Tetragonal Na2SrTa2Te7 from first principles

Na2SrTa2Te7 was derived from Li2SrTa2Se7 (I4/mmm; itself made from Li2SrNb2O7 by substitution) by replacing Se by Te, then replacing Li by Na.

Method
VASP relaxed the cell in PBEsol, with PBE PAW potentials (Na_pv, Sr_sv, Te, Ta_pv), a 520 eV cutoff, Gaussian smearing of 0.1 eV. A copy was also relaxed with the machine-learned potential SevenNet-l3i5.

Computing times, on virtual CPUs of a shared server
Method | k-points | One run
PBEsol (VASP) | 6×6×6 | 3.1 min on 6 CPUs
SevenNet-l3i5 | n/a | under 1 s on 1 CPU
One run is the wall time to compute the 12-atom cell from scratch, at fixed geometry with those k-points, plus any analysis of its bands, orbitals and charges, which differs between methods.

An atom moved by 1.6 Å as the cell relaxed, so its bonds may not be those that it was built with. The cell's proportions changed by 36% as it relaxed. A machine-learned potential finds that this structure, once disturbed, distorts and gains at least 135 meV per atom. The density of states is a broadened average over interpolated bands, and can be 20% or more from the value at the Fermi level itself.

Structure
Tetragonal, I4/mmm (No. 139), with a = 5.444 Å, c = 27.657 Å
Na 4d (0, 1/2, 1/4)
Te 8g (0, 1/2, 0.0917), 4e (0, 0, 0.3014), 2b (0, 0, 1/2)
Sr 2a (0, 0, 0)
Ta 4e (0, 0, 0.3989)

Properties
Method | Formation energy (eV/atom) | Volume per atom (Å³) | Density of states within 0.4 eV of E_F (states/eV per atom)
PBEsol | −0.366 | 34.15 | 0.58
SevenNet-l3i5 | −0.470 | 34.85 | n/a

It has no band gap in PBEsol, and the states at the Fermi level are mainly Te p and Ta d.

Stability
At 0 K, SevenNet-l3i5 finds it unstable, with imaginary vibration at the zone centre (down to 51i cm⁻¹).